Relaxed structures: SnSi3

In SnSi3, one Sn atom in 8 (site 2 of 2) was replaced by Al, Ge or As. All runs used one cell of 32 atoms, in which the atoms and the lattice relaxed.

SnSi3 (P3m1), relaxed in r2SCAN:
{"group": "P3m1", "cell": {"a": 4.029, "c": 13.384}, "sites": [["Si", "1a", 0, 0, 0.2817], ["Si", "1a", 0, 0, 0.4598], ["Si", "1a", 0, 0, 0.7827], ["Si", "1c", "2/3", "1/3", 0.0501], ["Si", "1c", "2/3", "1/3", 0.2266], ["Si", "1c", "2/3", "1/3", 0.5141], ["Sn", "1a", 0, 0, 0.9759], ["Sn", "1c", "2/3", "1/3", 0.7091]]}

SnSi3 (P3m1), relaxed in r2SCAN+SOC:
{"group": "P3m1", "cell": {"a": 4.028, "c": 13.384}, "sites": [["Si", "1a", 0, 0, 0.2817], ["Si", "1a", 0, 0, 0.4599], ["Si", "1a", 0, 0, 0.7827], ["Si", "1c", "2/3", "1/3", 0.0501], ["Si", "1c", "2/3", "1/3", 0.2265], ["Si", "1c", "2/3", "1/3", 0.5142], ["Sn", "1a", 0, 0, 0.9758], ["Sn", "1c", "2/3", "1/3", 0.7091]]}

SnSi3 (P3m1), relaxed in HSE06:
{"group": "P3m1", "cell": {"a": 4.026, "c": 13.36}, "sites": [["Si", "1b", "1/3", "2/3", 0.2174], ["Si", "1b", "1/3", "2/3", 0.5401], ["Si", "1b", "1/3", "2/3", 0.7184], ["Si", "1c", "2/3", "1/3", 0.4857], ["Si", "1c", "2/3", "1/3", 0.7735], ["Si", "1c", "2/3", "1/3", 0.9503], ["Sn", "1b", "1/3", "2/3", 0.024], ["Sn", "1c", "2/3", "1/3", 0.2906]]}

Al substituting for Sn (site 2 of 2) in SnSi3 (P3m1), 1 in 8, relaxed in r2SCAN:
{"group": "P3m1", "cell": {"a": 7.998, "c": 13.404}, "sites": [["Al", "1a", 0, 0, 0.9743], ["Si", "1a", 0, 0, 0.282], ["Si", "1a", 0, 0, 0.4592], ["Si", "1a", 0, 0, 0.7914], ["Si", "1b", "1/3", "2/3", 0.0495], ["Si", "1b", "1/3", "2/3", 0.2254], ["Si", "1b", "1/3", "2/3", 0.5145], ["Si", "3d", 0.3174, 0.1587, 0.0492], ["Si", "3d", 0.3329, 0.1665, 0.2248], ["Si", "3d", 0.3331, 0.1666, 0.5143], ["Si", "3d", 0.5, 0, 0.4591], ["Si", "3d", 0.5002, 0.0004, 0.2812], ["Si", "3d", 0.5008, 0.0017, 0.7843], ["Sn", "1b", "1/3", "2/3", 0.7093], ["Sn", "3d", 0.3288, 0.1644, 0.7086], ["Sn", "3d", 0.5025, 0.005, 0.9766]]}

Al substituting for Sn (site 2 of 2) in SnSi3 (P3m1), 1 in 8, relaxed in PBEsol:
{"group": "P3m1", "cell": {"a": 7.971, "c": 13.365}, "sites": [["Al", "1a", 0, 0, 0.9734], ["Si", "1a", 0, 0, 0.2821], ["Si", "1a", 0, 0, 0.4594], ["Si", "1a", 0, 0, 0.7908], ["Si", "1b", "1/3", "2/3", 0.0493], ["Si", "1b", "1/3", "2/3", 0.2256], ["Si", "1b", "1/3", "2/3", 0.5144], ["Si", "3d", 0.0002, 0.5001, 0.4591], ["Si", "3d", 0.3161, 0.1581, 0.0497], ["Si", "3d", 0.3329, 0.1664, 0.2254], ["Si", "3d", 0.3333, 0.1667, 0.5139], ["Si", "3d", 0.5001, 0.0002, 0.2811], ["Si", "3d", 0.501, 0.002, 0.7845], ["Sn", "1b", "1/3", "2/3", 0.7092], ["Sn", "3d", 0.3291, 0.1645, 0.7079], ["Sn", "3d", 0.503, 0.006, 0.977]]}

Al substituting for Sn (site 2 of 2) in SnSi3 (P3m1), 1 in 8, relaxed in r2SCAN+SOC:
{"group": "P3m1", "cell": {"a": 7.996, "c": 13.403}, "sites": [["Al", "1a", 0, 0, 0.9742], ["Si", "1a", 0, 0, 0.282], ["Si", "1a", 0, 0, 0.4592], ["Si", "1a", 0, 0, 0.7914], ["Si", "1b", "1/3", "2/3", 0.0494], ["Si", "1b", "1/3", "2/3", 0.2254], ["Si", "1b", "1/3", "2/3", 0.5145], ["Si", "3d", 0.3174, 0.1587, 0.0492], ["Si", "3d", 0.3329, 0.1665, 0.2248], ["Si", "3d", 0.3332, 0.1666, 0.5144], ["Si", "3d", 0.5, 0, 0.4591], ["Si", "3d", 0.5002, 0.0004, 0.2812], ["Si", "3d", 0.5008, 0.0017, 0.7843], ["Sn", "1b", "1/3", "2/3", 0.7093], ["Sn", "3d", 0.3289, 0.1644, 0.7086], ["Sn", "3d", 0.5025, 0.005, 0.9766]]}

Al substituting for Sn (site 2 of 2) in SnSi3 (P3m1), 1 in 8, relaxed in HSE06:
{"group": "P3m1", "cell": {"a": 7.99, "c": 13.381}, "sites": [["Al", "1a", 0, 0, 0.974], ["Si", "1a", 0, 0, 0.282], ["Si", "1a", 0, 0, 0.4593], ["Si", "1a", 0, 0, 0.791], ["Si", "1b", "1/3", "2/3", 0.0494], ["Si", "1b", "1/3", "2/3", 0.2256], ["Si", "1b", "1/3", "2/3", 0.5145], ["Si", "3d", 0, 0.5, 0.4591], ["Si", "3d", 0.3174, 0.1587, 0.0493], ["Si", "3d", 0.3329, 0.1665, 0.2251], ["Si", "3d", 0.3332, 0.1666, 0.5142], ["Si", "3d", 0.5002, 0.0004, 0.2812], ["Si", "3d", 0.5009, 0.0017, 0.7842], ["Sn", "1b", "1/3", "2/3", 0.7093], ["Sn", "3d", 0.329, 0.1645, 0.7085], ["Sn", "3d", 0.5026, 0.0052, 0.9767]]}

Ge substituting for Sn (site 2 of 2) in SnSi3 (P3m1), 1 in 8, relaxed in r2SCAN:
{"group": "P3m1", "cell": {"a": 8.017, "c": 13.307}, "sites": [["Ge", "1a", 0, 0, 0.9795], ["Si", "1a", 0, 0, 0.2813], ["Si", "1a", 0, 0, 0.4596], ["Si", "1a", 0, 0, 0.7958], ["Si", "1b", "1/3", "2/3", 0.0506], ["Si", "1b", "1/3", "2/3", 0.2271], ["Si", "1b", "1/3", "2/3", 0.5126], ["Si", "3d", 0.0006, 0.5003, 0.7823], ["Si", "3d", 0.32, 0.16, 0.0458], ["Si", "3d", 0.3315, 0.1657, 0.2239], ["Si", "3d", 0.3317, 0.1658, 0.5155], ["Si", "3d", 0.5006, 0.0011, 0.4599], ["Si", "3d", 0.5006, 0.0012, 0.2805], ["Sn", "1b", "1/3", "2/3", 0.7077], ["Sn", "3d", 0.0006, 0.5003, 0.9754], ["Sn", "3d", 0.3284, 0.1642, 0.7119]]}

Ge substituting for Sn (site 2 of 2) in SnSi3 (P3m1), 1 in 8, relaxed in PBEsol:
{"group": "P3m1", "cell": {"a": 7.992, "c": 13.255}, "sites": [["Ge", "1a", 0, 0, 0.9794], ["Si", "1a", 0, 0, 0.2813], ["Si", "1a", 0, 0, 0.4595], ["Si", "1a", 0, 0, 0.796], ["Si", "1b", "1/3", "2/3", 0.052], ["Si", "1b", "1/3", "2/3", 0.2289], ["Si", "1b", "1/3", "2/3", 0.511], ["Si", "3d", 0.0007, 0.5004, 0.7824], ["Si", "3d", 0.3199, 0.1599, 0.0467], ["Si", "3d", 0.3315, 0.1658, 0.225], ["Si", "3d", 0.3317, 0.1658, 0.5145], ["Si", "3d", 0.5007, 0.0014, 0.4599], ["Si", "3d", 0.5008, 0.0015, 0.2804], ["Sn", "1b", "1/3", "2/3", 0.7061], ["Sn", "3d", 0.0006, 0.5003, 0.9756], ["Sn", "3d", 0.3281, 0.1641, 0.7108]]}

Ge substituting for Sn (site 2 of 2) in SnSi3 (P3m1), 1 in 8, relaxed in r2SCAN+SOC:
{"group": "P3m1", "cell": {"a": 8.015, "c": 13.305}, "sites": [["Ge", "1a", 0, 0, 0.9793], ["Si", "1a", 0, 0, 0.2813], ["Si", "1a", 0, 0, 0.4596], ["Si", "1a", 0, 0, 0.7956], ["Si", "1b", "1/3", "2/3", 0.0506], ["Si", "1b", "1/3", "2/3", 0.2271], ["Si", "1b", "1/3", "2/3", 0.5127], ["Si", "3d", 0.0006, 0.5003, 0.7823], ["Si", "3d", 0.3199, 0.16, 0.0458], ["Si", "3d", 0.3315, 0.1657, 0.2239], ["Si", "3d", 0.3317, 0.1658, 0.5156], ["Si", "3d", 0.5006, 0.0011, 0.4599], ["Si", "3d", 0.5006, 0.0012, 0.2805], ["Sn", "1b", "1/3", "2/3", 0.7077], ["Sn", "3d", 0.0006, 0.5003, 0.9754], ["Sn", "3d", 0.3286, 0.1643, 0.7119]]}

Ge substituting for Sn (site 2 of 2) in SnSi3 (P3m1), 1 in 8, relaxed in HSE06:
{"group": "P3m1", "cell": {"a": 8.012, "c": 13.283}, "sites": [["Ge", "1a", 0, 0, 0.9794], ["Si", "1a", 0, 0, 0.2812], ["Si", "1a", 0, 0, 0.4597], ["Si", "1a", 0, 0, 0.7953], ["Si", "1b", "1/3", "2/3", 0.0503], ["Si", "1b", "1/3", "2/3", 0.2272], ["Si", "1b", "1/3", "2/3", 0.5128], ["Si", "3d", 0.0006, 0.5003, 0.7821], ["Si", "3d", 0.3204, 0.1602, 0.0456], ["Si", "3d", 0.3316, 0.1658, 0.2239], ["Si", "3d", 0.3317, 0.1659, 0.5157], ["Si", "3d", 0.5006, 0.0011, 0.46], ["Si", "3d", 0.5006, 0.0012, 0.2804], ["Sn", "1b", "1/3", "2/3", 0.7079], ["Sn", "3d", 0.0007, 0.5003, 0.9755], ["Sn", "3d", 0.3286, 0.1643, 0.7121]]}

As substituting for Sn (site 2 of 2) in SnSi3 (P3m1), 1 in 8, relaxed in r2SCAN:
{"group": "P3m1", "cell": {"a": 8.03, "c": 13.273}, "sites": [["As", "1a", 0, 0, 0.9814], ["Si", "1a", 0, 0, 0.2811], ["Si", "1a", 0, 0, 0.4596], ["Si", "1a", 0, 0, 0.7936], ["Si", "1b", "1/3", "2/3", 0.0533], ["Si", "1b", "1/3", "2/3", 0.2301], ["Si", "1b", "1/3", "2/3", 0.51], ["Si", "3d", 0.0019, 0.501, 0.7813], ["Si", "3d", 0.3259, 0.1629, 0.048], ["Si", "3d", 0.3315, 0.1657, 0.5138], ["Si", "3d", 0.3315, 0.1658, 0.2262], ["Si", "3d", 0.5004, 0.0008, 0.2803], ["Si", "3d", 0.5005, 0.001, 0.4598], ["Sn", "1b", "1/3", "2/3", 0.7053], ["Sn", "3d", 0.0041, 0.5021, 0.9746], ["Sn", "3d", 0.3302, 0.1651, 0.7113]]}

As substituting for Sn (site 2 of 2) in SnSi3 (P3m1), 1 in 8, relaxed in PBEsol:
{"group": "P3m1", "cell": {"a": 8.009, "c": 13.208}, "sites": [["As", "1a", 0, 0, 0.982], ["Si", "1a", 0, 0, 0.2809], ["Si", "1a", 0, 0, 0.4596], ["Si", "1a", 0, 0, 0.7946], ["Si", "1b", "1/3", "2/3", 0.0548], ["Si", "1b", "1/3", "2/3", 0.232], ["Si", "1b", "1/3", "2/3", 0.5083], ["Si", "3d", 0.0024, 0.5012, 0.7808], ["Si", "3d", 0.3262, 0.1631, 0.0482], ["Si", "3d", 0.3313, 0.1656, 0.5132], ["Si", "3d", 0.3314, 0.1657, 0.227], ["Si", "3d", 0.5007, 0.0013, 0.2802], ["Si", "3d", 0.5008, 0.0016, 0.46], ["Sn", "1b", "1/3", "2/3", 0.7037], ["Sn", "3d", 0.005, 0.5025, 0.9744], ["Sn", "3d", 0.3296, 0.1648, 0.7108]]}

As substituting for Sn (site 2 of 2) in SnSi3 (P3m1), 1 in 8, relaxed in r2SCAN+SOC:
{"group": "P3m1", "cell": {"a": 8.029, "c": 13.271}, "sites": [["As", "1a", 0, 0, 0.9813], ["Si", "1a", 0, 0, 0.2811], ["Si", "1a", 0, 0, 0.4596], ["Si", "1a", 0, 0, 0.7935], ["Si", "1b", "1/3", "2/3", 0.0532], ["Si", "1b", "1/3", "2/3", 0.23], ["Si", "1b", "1/3", "2/3", 0.5101], ["Si", "3d", 0.002, 0.501, 0.7813], ["Si", "3d", 0.3259, 0.163, 0.0479], ["Si", "3d", 0.3315, 0.1657, 0.5139], ["Si", "3d", 0.3315, 0.1658, 0.2262], ["Si", "3d", 0.5004, 0.0008, 0.2803], ["Si", "3d", 0.5005, 0.001, 0.4598], ["Sn", "1b", "1/3", "2/3", 0.7053], ["Sn", "3d", 0.0041, 0.5021, 0.9746], ["Sn", "3d", 0.3303, 0.1651, 0.7113]]}

As substituting for Sn (site 2 of 2) in SnSi3 (P3m1), 1 in 8, relaxed in HSE06:
{"group": "P3m1", "cell": {"a": 8.024, "c": 13.237}, "sites": [["As", "1a", 0, 0, 0.9814], ["Si", "1a", 0, 0, 0.281], ["Si", "1a", 0, 0, 0.4596], ["Si", "1a", 0, 0, 0.7937], ["Si", "1b", "1/3", "2/3", 0.0535], ["Si", "1b", "1/3", "2/3", 0.2306], ["Si", "1b", "1/3", "2/3", 0.5096], ["Si", "3d", 0.0022, 0.5011, 0.7812], ["Si", "3d", 0.326, 0.163, 0.0477], ["Si", "3d", 0.3313, 0.1657, 0.5139], ["Si", "3d", 0.3315, 0.1657, 0.2263], ["Si", "3d", 0.5005, 0.001, 0.2801], ["Si", "3d", 0.5006, 0.0012, 0.4598], ["Sn", "1b", "1/3", "2/3", 0.705], ["Sn", "3d", 0.0044, 0.5022, 0.9748], ["Sn", "3d", 0.3303, 0.1651, 0.7115]]}
